Trigonal Cu2CdSnO4 from first principles

This crystal was built from Cu2ZnSnO4 (P-3m1; itself made from CuInO2 by substitution) by replacing Zn by Cd, then rearranging the Cd and Sn atoms into a pattern of space group P312.

We optimised the atoms and lattice with plane-wave PBEsol, keeping the symmetry. For comparison we relaxed it with the machine-learned potential MACE-MPA-0 and r2SCAN.

Computing times, on virtual CPUs of a shared Intel Xeon (Granite Rapids) server
Method | k-points | One run
PBEsol | 6×6×3 | 4.6 min on 1 CPU
r2SCAN | 6×6×3 | 2.1 min on 1 CPU
HSEsol | 3×3×2 | 3.9 min on 4 CPUs
MACE-MPA-0 | n/a | under 1 s on 1 CPU
One run is the wall time to compute the 24-atom cell from scratch, at fixed geometry with those k-points, plus any analysis of its bands, orbitals and charges, which differs between methods.

The density of states is a broadened average over interpolated bands, and can be 20% or more from the value at the Fermi level itself. The orbitals' densities at the program's own Fermi level add up to more than the PBEsol density of states. Two such values in three are over 10% too low, and some by half. A review of the runs doubts the density of states, as the average over energy may be centred away from the program's own Fermi level.

The crystal is trigonal, P312 (No. 149), with a = 5.750 Å, c = 11.588 Å. Its sites are O 6l (0.0284, 0.3615, 0.0959), 6l (0.0010, 0.3618, 0.4092); Cu 6l (0.0244, 0.3767, 0.2499); Cd 1a (0, 0, 0), 1e (2/3, 1/3, 0), 1b (0, 0, 1/2); Sn 1c (1/3, 2/3, 0), 1f (2/3, 1/3, 1/2), 1d (1/3, 2/3, 1/2).

At 0 K, MACE-MPA-0 finds no imaginary vibration at the zone centre.

Property | Method and value
Formation energy (eV/atom) | PBEsol gives −1.013, MACE-MPA-0 gives −1.147, r2SCAN gives −1.141
Volume per atom (Å³) | PBEsol gives 13.82, MACE-MPA-0 gives 14.55, r2SCAN gives 13.84
Bulk modulus (GPa) | MACE-MPA-0 gives 102
Density of states within 0.4 eV of E_F (states/eV per atom) | PBEsol gives 0.17, r2SCAN gives 0.14

It has no band gap in PBEsol, and the states at the Fermi level are mainly Cu d and O p.